Relaxed structures: CoPdNi

Biaxial strain was applied to CoPdNi in the (11-20) plane. Positive strain is tensile. The atoms and the rest of the lattice relaxed, so that the only stress is the imposed one.

CoPdNi (P3m1), -1% biaxial strain in the (11-20) plane, spin-polarized, relaxed in PBE (VASP):
{"group": "Cm", "cell": {"a": 4.513, "b": 2.654, "c": 6.233, "beta": 90.0}, "sites": [["Co", "2a", 0.166, 0.5, 0.3195], ["Ni", "2a", 0.001, 0, 0.0148], ["Pd", "2a", 0.333, 0, 0.6656]]}

CoPdNi (P3m1), -2% biaxial strain in the (11-20) plane, spin-polarized, relaxed in PBE (VASP):
{"group": "Cm", "cell": {"a": 4.468, "b": 2.679, "c": 6.17, "beta": 90.0}, "sites": [["Co", "2a", 0.1654, 0.5, 0.3195], ["Ni", "2a", 0.0019, 0, 0.0147], ["Pd", "2a", 0.3327, 0, 0.6658]]}

CoPdNi (P3m1), -3% biaxial strain in the (11-20) plane, spin-polarized, relaxed in PBE (VASP):
{"group": "Cm", "cell": {"a": 4.422, "b": 2.711, "c": 6.107, "beta": 90.0}, "sites": [["Co", "2a", 0.1645, 0.5, 0.3195], ["Ni", "2a", 0.003, 0, 0.0147], ["Pd", "2a", 0.3324, 0, 0.6659]]}

CoPdNi (P3m1), -3% biaxial strain in the (11-20) plane, other dimensions held, spin-polarized, relaxed in PBE (VASP):
{"group": "Cm", "cell": {"a": 4.422, "b": 2.632, "c": 6.107, "beta": 90.0}, "sites": [["Co", "2a", 0.1657, 0.5, 0.3197], ["Ni", "2a", 0.0014, 0, 0.0143], ["Pd", "2a", 0.3329, 0, 0.6659]]}
